Tetragonal Na2SnMoN4 from first principles

This crystal was derived from Na2GeMoN4 (I-4) by replacing Ge by Sn.

We optimised the atoms and lattice with plane-wave HSE06 in our DFT code, keeping the symmetry. We then ran mBJ+SOC (VASP) and RPA@r2SCAN (VASP) on the result. For comparison we relaxed it with r2SCAN (our DFT code).

Computing times, on virtual CPUs of a shared AMD EPYC server
Method | k-points | One run
HSE06 (our DFT code) | 7×7×7 | 64 s on 4 CPUs
r2SCAN (our DFT code) | 7×7×7 | 51 s on 1 CPU
r2SCAN-L (VASP) | 7×7×7 | not given
mBJ+SOC (VASP) | 7×7×7 | not given
DD-RSH-CAM (VASP) | 4×4×4 | not given
RPA@r2SCAN (VASP) | n/a | not given
One run is the wall time to compute the 8-atom cell from scratch, at fixed geometry with those k-points, plus any analysis of its bands, orbitals and charges, which differs between methods. One run of DD-RSH-CAM (VASP) leaves out the run for its permittivity. The RPA's time for a cell covers about twenty starts of its program, on the primitive cell and several k-meshes, which count as one run.

The RPA's numerical error is about 5 meV per atom in a crystal with a clear gap and 15 in one without, or at times three times that, so it doesn't resolve smaller differences.

Property | HSE06 | r2SCAN | mBJ+SOC | RPA@r2SCAN
Band gap (eV) | 2.73 | 1.91 | 2.34 | n/a
Formation energy (eV/atom) | −0.185 | −0.340 | n/a | −0.194
Volume per atom (Å³) | 15.45 | 15.46 | n/a | n/a
Bulk modulus (GPa) | 73 | 73 | n/a | n/a
Harmonic-mean electron mass (m_e) | 0.514 | 0.520 | n/a | n/a
Shear modulus (GPa) | 37 | 35 | n/a | n/a

In HSE06 the gap is indirect. Local-orbital LDA in the program CP2K disagrees on the formation energy, giving −0.465 eV/atom.

At 0 K, PBEsol in our DFT code finds no imaginary vibration at the zone centre.

The crystal is tetragonal, I-4 (No. 82), with a = 5.307 Å, c = 8.779 Å. Its sites are N 8g (0.168, 0.265, 0.367); Na 2a (0, 0, 0), 2d (1/2, 0, 1/4); Sn 2b (0, 0, 1/2); Mo 2c (0, 1/2, 1/4). Na has 4 N at 2.45 to 2.48 Å; Sn has 4 N at 2.04 Å; Mo has 4 N at 1.84 Å.